Relaxed structures: NbMoS2Se2

One point defect at a time was put into NbMoS2Se2: Se vacancy; Nb vacancy; Mo vacancy. The perfect cell has 24 atoms. Its lattice was held, and the atoms relaxed.

A neutral Se vacancy in NbMoS2Se2 (P-6m2), 24-atom cell, relaxed in PBE+D3(BJ) (GPAW):
{"group": "P3m1", "cell": {"a": 6.573, "c": 12.203}, "sites": [["Mo", "1c", "2/3", "1/3", 0.9995], ["Mo", "3d", 0.1626, 0.3251, 0.0013], ["Nb", "1a", 0, 0, 0.4985], ["Nb", "3d", 0.0007, 0.5004, 0.4997], ["S", "1c", "2/3", "1/3", 0.3707], ["S", "1c", "2/3", "1/3", 0.628], ["S", "3d", 0.1664, 0.3328, 0.6278], ["S", "3d", 0.167, 0.3339, 0.3706], ["Se", "1a", 0, 0, 0.8634], ["Se", "3d", 0.007, 0.5035, 0.865], ["Se", "3d", 0.5008, 0.0016, 0.1367]]}

A neutral Nb vacancy in NbMoS2Se2 (P-6m2), 24-atom cell, relaxed in PBE+D3(BJ) (GPAW):
{"group": "P-6m2", "cell": {"a": 6.573, "c": 12.203}, "sites": [["Mo", "1e", "2/3", "1/3", 0], ["Mo", "3j", 0.1667, 0.3334, 0], ["Nb", "3k", 0.0122, 0.5061, 0.5], ["S", "2i", "2/3", "1/3", 0.3744], ["S", "6n", 0.1716, 0.3431, 0.371], ["Se", "2g", 0, 0, 0.1366], ["Se", "6n", 0.5003, 0.0005, 0.1366]]}

A neutral Mo vacancy in NbMoS2Se2 (P-6m2), 24-atom cell, relaxed in PBE+D3(BJ) (GPAW):
{"group": "P-6m2", "cell": {"a": 6.573, "c": 12.203}, "sites": [["Mo", "3j", 0.5003, 0.0005, 0], ["Nb", "1d", "1/3", "2/3", 0.5], ["Nb", "3k", 0.3356, 0.1678, 0.5], ["S", "2g", 0, 0, 0.3728], ["S", "6n", 0.0006, 0.5003, 0.371], ["Se", "2h", "1/3", "2/3", 0.1371], ["Se", "6n", 0.3291, 0.1645, 0.1342]]}
